Relaxed structures: Hf4TiC5

In Hf4TiC5, one Hf atom in 12 (site 2 of 2) was replaced by Sc, Mn or Nb. All runs used one cell of 30 atoms, in which the atoms and the lattice relaxed.

Hf4TiC5 (C2/m), relaxed in r2SCAN:
{"group": "C2/m", "cell": {"a": 5.62, "b": 3.245, "c": 13.334, "beta": 98.07}, "sites": [["C", "2a", 0, 0, 0], ["C", "4i", 0.0987, 0.5, 0.7961], ["C", "4i", 0.1976, 0, 0.5927], ["Hf", "4i", 0.102, 0, 0.3061], ["Hf", "4i", 0.2007, 0.5, 0.102], ["Ti", "2d", 0, 0.5, 0.5]]}

Hf4TiC5 (C2/m), relaxed in PBEsol:
{"group": "C2/m", "cell": {"a": 5.579, "b": 3.221, "c": 13.234, "beta": 98.07}, "sites": [["C", "2a", 0, 0, 0], ["C", "4i", 0.0986, 0.5, 0.7959], ["C", "4i", 0.1974, 0, 0.5922], ["Hf", "4i", 0.1021, 0, 0.3064], ["Hf", "4i", 0.2007, 0.5, 0.1021], ["Ti", "2d", 0, 0.5, 0.5]]}

Sc substituting for Hf (site 2 of 2) in Hf4TiC5 (C2/m), 1 in 12, relaxed in r2SCAN:
30
Lattice="0.0001 5.6185 0.0006 4.8659 2.8093 0.0011 -1.6242 -0.9377 -13.209" pbc="T T T"
C -0.002 1.871 -13.202
C 3.242 1.872 -13.202
C 1.62 4.681 -13.205
Hf -0.004 0 -11.864
Hf 1.62 2.806 -11.864
Hf 3.244 5.618 -11.862
C 1.62 0.935 -10.515
C -0.002 3.745 -10.515
C 3.242 3.745 -10.515
Hf 0 1.871 -9.162
Hf 3.242 1.874 -9.161
Hf 1.619 4.68 -9.162
C -0.002 -0.001 -7.838
C 1.621 2.808 -7.837
C 3.243 5.618 -7.829
Ti -0.005 3.743 -6.593
Ti 3.243 3.75 -6.593
Ti 1.625 6.552 -6.593
C 0.017 1.862 -5.396
C 3.243 1.893 -5.395
C 1.603 4.671 -5.395
Hf -0.001 0 -4.04
Hf 1.621 2.809 -4.039
Sc 3.243 5.618 -4.039
C 1.606 0.945 -2.68
C 3.244 3.727 -2.679
C 0.016 3.755 -2.68
Hf -0.004 1.875 -1.357
Hf 1.626 4.684 -1.356
Hf 3.244 7.487 -1.356

Sc substituting for Hf (site 2 of 2) in Hf4TiC5 (C2/m), 1 in 12, relaxed in PBEsol:
30
Lattice="-0.0002 5.5756 0.0004 4.8282 2.7876 0.0008 -1.611 -0.9301 -13.1088" pbc="T T T"
C -1.611 -0.93 -13.106
C -0.002 1.858 -13.105
Hf -0.003 0 -11.773
Hf 1.608 2.785 -11.772
Hf 3.219 5.575 -11.771
C 1.608 0.928 -10.433
C -0.002 3.716 -10.433
C 3.217 3.716 -10.433
Hf 0 1.857 -9.09
Hf 3.218 1.859 -9.09
Hf 1.607 4.645 -9.09
C -0.001 -0.001 -7.768
C 1.608 2.787 -7.768
C 3.218 5.575 -7.761
Ti -0.005 3.714 -6.545
Ti 3.218 3.722 -6.545
Ti 1.613 6.502 -6.545
C 0.013 1.851 -5.357
C 3.218 1.873 -5.357
C 1.595 4.638 -5.357
Hf 0 0 -4.013
Hf 1.609 2.787 -4.013
Sc 3.218 5.575 -4.012
C 1.597 0.936 -2.666
C 0.012 3.724 -2.666
C 3.219 3.703 -2.666
Hf -0.004 1.861 -1.347
Hf 1.613 4.648 -1.346
Hf 3.218 7.429 -1.346
C 3.219 5.575 0.002

Mn substituting for Hf (site 2 of 2) in Hf4TiC5 (C2/m), 1 in 12, spin-polarized, relaxed in r2SCAN:
30
Lattice="-0.0002 5.5894 -0.0002 4.8403 2.7945 -0.0005 -1.6124 -0.9309 -13.1286" pbc="T T T"
Hf -0.001 0.001 -11.8
Hf 1.614 2.793 -11.8
Hf 3.229 5.591 -11.795
C 1.615 0.932 -10.452
C 0 3.726 -10.452
C 3.228 3.727 -10.453
Hf 0.007 1.86 -9.098
Hf 3.228 1.87 -9.098
Hf 1.609 4.655 -9.1
C 0 0.001 -7.765
C 1.614 2.795 -7.765
C 3.228 5.59 -7.741
Ti -0.021 3.714 -6.528
Ti 3.227 3.753 -6.528
Ti 1.636 6.508 -6.528
C -0.04 1.887 -5.311
C 1.654 4.681 -5.311
C 3.227 7.406 -5.311
Hf 0 0 -4.025
Hf 1.614 2.795 -4.025
Mn 3.227 5.589 -4
C -0.027 3.711 -2.72
C 3.227 3.758 -2.721
C 1.641 6.505 -2.721
Hf -0.002 1.864 -1.373
Hf 1.615 4.659 -1.373
Hf 3.227 7.45 -1.373
C 0 0.001 -0.02
C 1.614 2.794 -0.02
C 3.226 5.589 -0.039

Mn substituting for Hf (site 2 of 2) in Hf4TiC5 (C2/m), 1 in 12, spin-polarized, relaxed in PBEsol:
30
Lattice="-0.0002 5.5444 -0.0001 4.8013 2.772 -0.0003 -1.5999 -0.9237 -13.0153" pbc="T T T"
Hf 0 0.001 -11.698
Hf 1.601 2.772 -11.698
Hf 3.202 5.545 -11.695
C 1.601 0.925 -10.358
C 0 3.696 -10.358
C 3.202 3.697 -10.358
Hf 0.004 1.847 -9.013
Hf 3.201 1.852 -9.013
Hf 1.598 4.619 -9.015
C 0 0 -7.684
C 1.601 2.772 -7.684
C 3.201 5.545 -7.664
Ti -0.015 3.688 -6.464
Ti 3.201 3.714 -6.464
Ti 1.616 6.46 -6.464
C -0.046 1.875 -5.262
C 1.646 4.647 -5.262
C 3.201 7.339 -5.262
Hf 0 0 -3.992
Hf 1.6 2.772 -3.992
Mn 3.2 5.544 -3.984
C -0.032 3.678 -2.709
C 3.201 3.733 -2.71
C 1.633 6.45 -2.71
Hf 0 1.848 -1.369
Hf 3.201 1.848 -1.37
Hf 1.6 4.62 -1.37
C 0 0.001 -0.023
C 1.601 2.772 -0.024
C 3.2 5.544 -0.043

Nb substituting for Hf (site 2 of 2) in Hf4TiC5 (C2/m), 1 in 12, relaxed in r2SCAN:
30
Lattice="0.0001 5.6065 0.0002 4.8556 2.8034 0.0003 -1.6192 -0.9348 -13.162" pbc="T T T"
Hf 0 -0.001 -11.818
Hf 1.618 2.804 -11.818
Hf 3.236 5.606 -11.818
C 1.618 0.934 -10.478
C 0 3.737 -10.478
C 3.237 3.738 -10.478
Hf -0.001 1.869 -9.128
Hf 3.237 1.868 -9.128
Hf 1.618 4.672 -9.128
C 0 0 -7.785
C 1.618 2.803 -7.785
C 3.237 5.606 -7.787
Ti -0.004 3.735 -6.575
Ti 3.237 3.743 -6.575
Ti 1.623 6.538 -6.575
C -0.026 1.884 -5.334
C 1.644 4.687 -5.335
C 3.237 7.445 -5.334
Hf 0 0 -4.033
Hf 1.618 2.803 -4.033
Nb 3.237 5.607 -4.042
C -0.018 3.728 -2.709
C 3.237 3.758 -2.709
C 1.636 6.531 -2.709
Hf 0 1.869 -1.35
Hf 3.237 1.868 -1.349
Hf 1.619 4.672 -1.349
C 0 0 -0.013
C 1.618 2.803 -0.012
C 3.237 5.607 -0.017

Nb substituting for Hf (site 2 of 2) in Hf4TiC5 (C2/m), 1 in 12, relaxed in PBEsol:
30
Lattice="0.0003 5.5661 0.0002 4.8208 2.7833 0.0005 -1.6079 -0.9283 -13.0616" pbc="T T T"
Hf 1.606 2.784 -11.727
Hf 0 5.565 -11.727
Hf 3.212 5.565 -11.727
C 1.606 0.927 -10.395
C -0.001 3.71 -10.395
C 3.213 3.71 -10.395
Hf -0.001 1.855 -9.054
Hf 3.213 1.855 -9.054
Hf 1.607 4.638 -9.054
C -0.001 0 -7.719
C 1.606 2.783 -7.719
C 3.213 5.566 -7.72
Ti -0.003 3.709 -6.522
Ti 3.213 3.714 -6.522
Ti 1.609 6.492 -6.522
C -0.024 1.869 -5.302
C 1.631 4.652 -5.301
C 3.214 7.394 -5.301
Hf 0 0 -4.006
Hf 1.607 2.783 -4.006
Nb 3.214 5.566 -4.012
C -0.018 3.7 -2.691
C 3.214 3.731 -2.691
C 1.625 6.483 -2.691
Hf 0.001 1.855 -1.342
Hf 3.214 1.856 -1.342
Hf 1.607 4.638 -1.342
C 0 0 -0.012
C 1.607 2.783 -0.012
C 3.214 5.566 -0.016
